NiRh2Cu2Al10 (P4mm)

This crystal was derived from RuRh2Cu2Al10 (P4mm; itself made from Al2Cu by substitution) by replacing Ru by Ni.

We optimised the atoms and lattice with plane-wave PBE in GPAW, keeping the symmetry. For comparison we relaxed it with the machine-learned potential PET-OMat-S.

Computing times, on virtual CPUs of a shared server
Method | k-points | One run
PBE (GPAW) | 8×8×3 | 2.8 min on 8 CPUs
r2SCAN (VASP) | 8×8×3 | not given
PET-OMat-S | n/a | under 1 s on 1 CPU
One run is the wall time to compute the 15-atom cell from scratch, at fixed geometry with those k-points, plus any analysis of its bands, orbitals and charges, which differs between methods.

A machine-learned potential finds that this structure, once disturbed, distorts and gains at least 6 meV per atom. The density of states is a broadened average over interpolated bands, and can be 20% or more from the value at the Fermi level itself. The properties listed below are for a state with no moment on Ni.

The crystal is tetragonal (P4mm). Its primitive cell in POSCAR format:
NiRh2Cu2Al10
1.0
3.0012 0 3.0012
3.0012 0 -3.0012
0 13.7744 0
Al Cu Ni Rh
10 2 1 2
Direct
0.5 0 0.1036
0 0.5 0.1036
0.5 0 0.2969
0 0.5 0.2969
0.5 0 0.4984
0 0.5 0.4984
0.5 0 0.7
0 0.5 0.7
0.5 0 0.9011
0 0.5 0.9011
0 0 0.3959
0 0 0.8006
0 0 0.2037
0 0 0.0001
0 0 0.5996

Property | PBE | PET-OMat-S
Formation energy (eV/atom) | −0.355 | −0.368
Volume per atom (Å³) | 16.54 | 16.38
Bulk modulus (GPa) | n/a | 106
Density of states within 0.4 eV of E_F (states/eV per atom) | 0.45 | n/a

It has no band gap in PBE.

At 0 K, PET-OMat-S finds it unstable, with imaginary vibration in a supercell of 60 atoms (down to 143i cm⁻¹).